Crystal record: Ta10AgAu (C2/m)

This crystal was built from Ta5Au (Cmmm) by replacing 50% of the Au by Ag in an ordered pattern.

We optimised the atoms and lattice with plane-wave r2SCAN in our DFT code, keeping the symmetry. For comparison we relaxed it with the hybrid HSE06 (our DFT code) and PBEsol (our DFT code).

Computing times, on virtual CPUs of a shared AMD EPYC server
Method | k-points | One run
r2SCAN (our DFT code) | 6×6×5 | 1.7 min on 1 CPU
PBEsol (our DFT code) | 6×6×5 | 63 s on 1 CPU
LAK (VASP) | 6×6×5 | not given
HSEsol (our DFT code) | 6×6×5 | 65 s on 8 CPUs
HSE06 (our DFT code) | 6×6×5 | 73 s on 8 CPUs
One run is the wall time to compute the 12-atom cell from scratch, at fixed geometry with those k-points, plus any analysis of its bands, orbitals and charges, which differs between methods.

HSE06 tends to make a metal's bands too wide and its moments too large, so a GGA is often nearer to measurement. The density of states is a broadened average over interpolated bands, and can be 20% or more from the value at the Fermi level itself.

Formation energy (eV/atom): r2SCAN gives 0.077, HSE06 gives 0.073, PBEsol gives 0.058
Volume per atom (Å³): r2SCAN gives 17.80, HSE06 gives 17.87, PBEsol gives 17.45
Bulk modulus (GPa): PBEsol gives 207
Density of states within 0.4 eV of E_F (states/eV per atom): r2SCAN gives 0.91, HSE06 gives 0.74, PBEsol gives 0.94
Shear modulus (GPa): PBEsol gives 64
Debye temperature from elasticity (K): PBEsol gives 252

It has no band gap in r2SCAN, and the states at the Fermi level are mainly Ta d. It has none in HSEsol or HSE06 either.

At 0 K, r2SCAN finds no imaginary vibration at the zone centre, though HSE06 finds it unstable, with imaginary vibration at the zone centre (down to 30i cm⁻¹). In r2SCAN it is unstable against its elements.

The crystal is monoclinic (C2/m). Its primitive cell in extended XYZ format, in Å:
12
Lattice="-3.4036 0.0008 4.6389 3.4036 -0.0008 4.6389 1.7003 6.7622 0" pbc="T T T"
Ta 0 0 0
Ta 0 0 4.639
Ta -0.001 4.514 4.641
Ta 3.402 4.513 4.637
Ta 1.701 2.248 4.637
Ta -1.702 2.249 4.641
Ta -0.002 2.263 6.958
Ta 0.001 2.261 2.319
Ta 1.699 4.501 6.958
Ta 1.703 4.5 2.319
Ag 1.702 0 2.319
Au -1.702 0 2.319